Relaxed structures: InGaTe2

In InGaTe2, every Te atom was replaced by S or Se. Each began in the structure of InGaTe2, and the atoms and the lattice relaxed within its symmetry.

InGaS2 (I222), unstable to distortion according to a learned potential, relaxed in PBE (GPAW):
{"group": "I222", "cell": {"a": 6.387, "b": 7.719, "c": 7.788}, "sites": [["Ga", "2b", 0, 0.5, 0.5], ["Ga", "2c", 0, 0, 0.5], ["In", "2a", 0, 0, 0], ["In", "2d", 0, 0.5, 0], ["S", "8k", 0.2302, 0.1674, 0.3359]]}

InGaSe2 (I222), unstable to distortion according to a learned potential, relaxed in PBE (GPAW):
{"group": "I222", "cell": {"a": 6.607, "b": 7.978, "c": 8.063}, "sites": [["Ga", "2b", 0, 0.5, 0.5], ["Ga", "2c", 0, 0, 0.5], ["In", "2a", 0, 0, 0], ["In", "2d", 0, 0.5, 0], ["Se", "8k", 0.231, 0.1733, 0.3303]]}

InGaSe2 (I222), held on the lattice of InGaTe2, relaxed in PBE (GPAW):
{"group": "I222", "cell": {"a": 6.985, "b": 8.372, "c": 8.459}, "sites": [["Ga", "2b", 0, 0.5, 0.5], ["Ga", "2c", 0, 0, 0.5], ["In", "2a", 0, 0, 0], ["In", "2d", 0, 0.5, 0], ["Se", "8k", 0.2311, 0.1625, 0.3421]]}
